Crystal record: SrPdO3 (P63/mmc)

This crystal was derived from BaNiO3 (P63/mmc) by replacing Ni by Pd, then replacing Ba by Sr.

We optimised the atoms and lattice with plane-wave HSE06 in our DFT code, keeping the symmetry. For comparison we relaxed it with r2SCAN (our DFT code), the machine-learned potential SevenNet-0 and SCAN (VASP).

Computing times, on virtual CPUs of a shared AMD EPYC server
Method | k-points | One run
HSE06 (our DFT code) | 5×5×5 | 66 s on 2 CPUs
HSE06 (VASP) | 3×3×3 | not given
r2SCAN (our DFT code) | 5×5×5 | 26 s on 1 CPU
SCAN (VASP) | 5×5×5 | not given
DD-r2SCANH (VASP) | 3×3×3 | not given
SevenNet-0 | n/a | under 1 s on 1 CPU
One run is the wall time to compute the 10-atom cell from scratch, at fixed geometry with those k-points, plus any analysis of its bands, orbitals and charges, which differs between methods. One run of DD-r2SCANH (VASP) leaves out the run for its permittivity. Semilocal runs correct the energies, forces and stresses of HSE06 (VASP) for a coarse k-mesh, and a single run's time leaves them out.

A machine-learned potential finds that this structure, once disturbed, distorts and gains at least 68 meV per atom.

The crystal is hexagonal (P63/mmc). Its primitive cell in fractional coordinates:
a, b, c = 5.465, 5.465, 5.235 Å; α, β, γ = 90°, 90°, 120°
O 0.8421 0.6841 0.25
O 0.1579 0.3159 0.75
O 0.1579 0.8421 0.75
O 0.8421 0.1579 0.25
O 0.3159 0.1579 0.25
O 0.6841 0.8421 0.75
Pd 0 0 0
Pd 0 0 0.5
Sr 0.3333 0.6667 0.25
Sr 0.6667 0.3333 0.75

At 0 K, BEEF-vdW in the program VASP finds it unstable, with imaginary vibration at the zone centre (down to 68i cm⁻¹).

Property | HSE06 | r2SCAN | SevenNet-0 | SCAN
Band gap (eV) | 3.17 | 1.67 | n/a | 1.75
Formation energy (eV/atom) | −1.373 | −1.575 | −1.357 | −1.683
Volume per atom (Å³) | 13.54 | 13.53 | 13.76 | 13.50
Harmonic-mean electron mass (m_e) | 0.914 | 0.987 | n/a | 0.983
Harmonic-mean hole mass (m_e) | 2.16 | 2.14 | n/a | 2.14
Highest TO phonon at Γ (cm⁻¹) | n/a | n/a | 618 | n/a

In HSE06 the gap is indirect.